Hexagonal Zr9Mo4O3 from first principles

The starting structure is a calculated one from the Materials Cloud three-dimensional crystals database, as copied in the data set Massive Atomic Diversity.

The DFT code relaxed the cell in r2SCAN, with the DFT code's soft PAW datasets, plane waves to 500 eV, Gaussian smearing of 0.1 eV. A copy was also relaxed with PBEsol, the machine-learned potential CHGNet 0.3.0 and the hybrid HSE06.

Computing times, on virtual CPUs of a shared AMD EPYC server
Method | k-points | One run
r2SCAN | 4×4×4 | 67 s on 2 CPUs
PBEsol | 4×4×4 | 44 s on 2 CPUs
r2SCAN+D3(BJ)-ATM | 4×4×4 | 61 s on 2 CPUs
HSE06 | 4×4×4 | 61 s on 16 CPUs
CHGNet 0.3.0 | n/a | under 1 s on 1 CPU
One run is the wall time to compute the 32-atom cell from scratch, at fixed geometry with those k-points, plus any analysis of its bands, orbitals and charges, which differs between methods.

HSE06 tends to make a metal's bands too wide and its moments too large, so a GGA is often nearer to measurement. The density of states is a broadened average over interpolated bands, and can be 20% or more from the value at the Fermi level itself.

{"space_group": "P63/mmc (No. 194)", "abc_angstrom": [8.652, 8.652, 8.495], "angles": [90, 90, 120], "sites": [["O", "6g", 0, 0.5, 0], ["Zr", "6h", 0.5462, 0.0924, 0.25], ["Zr", "12k", 0.2051, 0.4103, 0.062], ["Mo", "2a", 0, 0, 0], ["Mo", "6h", 0.2154, 0.1077, 0.25]]}

At 0 K, PBEsol finds no imaginary vibration at the zone centre.

Formation energy (eV/atom): r2SCAN gives −1.185, PBEsol gives −1.147, HSE06 gives −1.131
Bulk modulus (GPa): PBEsol gives 170, CHGNet 0.3.0 gives 108, HSE06 gives 173
Density of states within 0.4 eV of E_F (states/eV per atom): r2SCAN gives 0.64, PBEsol gives 0.70, HSE06 gives 0.48
Shear modulus (GPa): PBEsol gives 72, CHGNet 0.3.0 gives 15, HSE06 gives 80